Relaxed structures: PtP2SnSe6

A uniaxial stress strained PtP2SnSe6 along [001]. Positive strain is tensile. Indices refer to the conventional cell of the ordered crystal (C2). The atoms and the rest of the lattice relaxed, so that the only stress is the imposed one.

PtP2SnSe6 (C2), -1% uniaxial strain along [001], relaxed in rev-vdW-DF2 (VASP):
{"group": "C2", "cell": {"a": 6.655, "b": 11.564, "c": 6.968, "beta": 104.37}, "sites": [["P", "4c", 0.06, 0.998, 0.1686], ["Pt", "2a", 0, 0.4039, 0], ["Se", "4c", 0.1975, 0.1651, 0.267], ["Se", "4c", 0.2121, 0.3498, 0.7675], ["Se", "4c", 0.2165, 0.9596, 0.7085], ["Sn", "2a", 0, 0.6511, 0]]}

PtP2SnSe6 (C2), -0.5% uniaxial strain along [001], relaxed in rev-vdW-DF2 (VASP):
{"group": "C2", "cell": {"a": 6.651, "b": 11.562, "c": 7.003, "beta": 104.5}, "sites": [["P", "4c", 0.0604, 0.998, 0.1681], ["Pt", "2a", 0, 0.404, 0], ["Se", "4c", 0.1983, 0.165, 0.2664], ["Se", "4c", 0.2114, 0.3498, 0.7683], ["Se", "4c", 0.2159, 0.9596, 0.7095], ["Sn", "2a", 0, 0.6512, 0]]}

PtP2SnSe6 (C2), +0.5% uniaxial strain along [001], relaxed in rev-vdW-DF2 (VASP):
{"group": "C2", "cell": {"a": 6.642, "b": 11.558, "c": 7.073, "beta": 104.79}, "sites": [["P", "4c", 0.0613, 0.998, 0.167], ["Pt", "2a", 0, 0.4041, 0], ["Se", "4c", 0.2001, 0.1648, 0.2652], ["Se", "4c", 0.21, 0.3498, 0.7699], ["Se", "4c", 0.2145, 0.9597, 0.7114], ["Sn", "2a", 0, 0.6513, 0]]}

PtP2SnSe6 (C2), +1% uniaxial strain along [001], relaxed in rev-vdW-DF2 (VASP):
{"group": "C2", "cell": {"a": 6.638, "b": 11.558, "c": 7.109, "beta": 104.93}, "sites": [["P", "4c", 0.0617, 0.9979, 0.1665], ["Pt", "2a", 0, 0.4041, 0], ["Se", "4c", 0.201, 0.1647, 0.2645], ["Se", "4c", 0.2093, 0.3498, 0.7707], ["Se", "4c", 0.2138, 0.9598, 0.7123], ["Sn", "2a", 0, 0.6514, 0]]}

PtP2SnSe6 (C2), +1% uniaxial strain along [001], other dimensions held, relaxed in rev-vdW-DF2 (VASP):
{"group": "C2", "cell": {"a": 6.65, "b": 11.56, "c": 7.109, "beta": 104.78}, "sites": [["P", "4c", 0.0613, 0.9979, 0.1662], ["Pt", "2a", 0, 0.4044, 0], ["Se", "4c", 0.2001, 0.1647, 0.264], ["Se", "4c", 0.2098, 0.3499, 0.771], ["Se", "4c", 0.2143, 0.9596, 0.7128], ["Sn", "2a", 0, 0.6514, 0]]}
